Trigonal LiCuHBr from first principles

This crystal was derived from LiAgClBr (R3m; itself made from AgCl by substitution) by replacing Ag by Cu, then replacing Cl by H.

Method
We optimised the atoms and lattice with plane-wave PBE in VASP, keeping the symmetry. We then ran the hybrid PBE0 (VASP) and r2SCAN (GPAW) on the result. For comparison we relaxed it with the machine-learned potential PET-MAD-S 1.6.

Computing times, on virtual CPUs of a shared server
Method | k-points | One run
PBE (VASP) | 9×9×9 | not given
r2SCAN (GPAW) | 9×9×9 | 3.6 min on 2 CPUs
PBE0 (VASP) | 5×5×5 | not given
PET-MAD-S 1.6 | n/a | under 1 s on 1 CPU
One run is the wall time to compute the 4-atom cell from scratch, at fixed geometry with those k-points, plus any analysis of its bands, orbitals and charges, which differs between methods.

The PBE0 k-mesh misses a band edge, which was reached by a step of 0.21 eV along the PBE bands. The formation energy's elemental references include the Br2 molecule.

Properties
Band gap (eV): PBE gives 2.29, PBE0 gives 4.47, r2SCAN gives 2.71
Formation energy (eV/atom): PBE gives −0.464, PET-MAD-S 1.6 gives −0.542
Volume per atom (Å³): PBE gives 17.16, PET-MAD-S 1.6 gives 16.66
Mean static permittivity: PBE gives 9.7
Bulk modulus (GPa): PET-MAD-S 1.6 gives 31
Mean electronic permittivity: PBE gives 4.27
Shear modulus (GPa): PET-MAD-S 1.6 gives 12
Highest TO phonon at Γ (cm⁻¹): PBE gives 1668, PET-MAD-S 1.6 gives 1757

In PBE the gap is nearly direct; the valence edge is mainly Cu d and Br p; the conduction edge is mainly Cu s and Br s.

Stability
At 0 K, PBE finds no imaginary vibration at the zone centre.

Structure
{"space_group": "R3m (No. 160, hexagonal axes)", "abc_angstrom": [3.767, 3.767, 16.763], "angles": [90, 90, 120], "sites": [["Li", "3a", 0, 0, 0.4685], ["H", "3a", 0, 0, 0.8122], ["Br", "3a", 0, 0, 0.3145], ["Cu", "3a", 0, 0, 0.9048]]}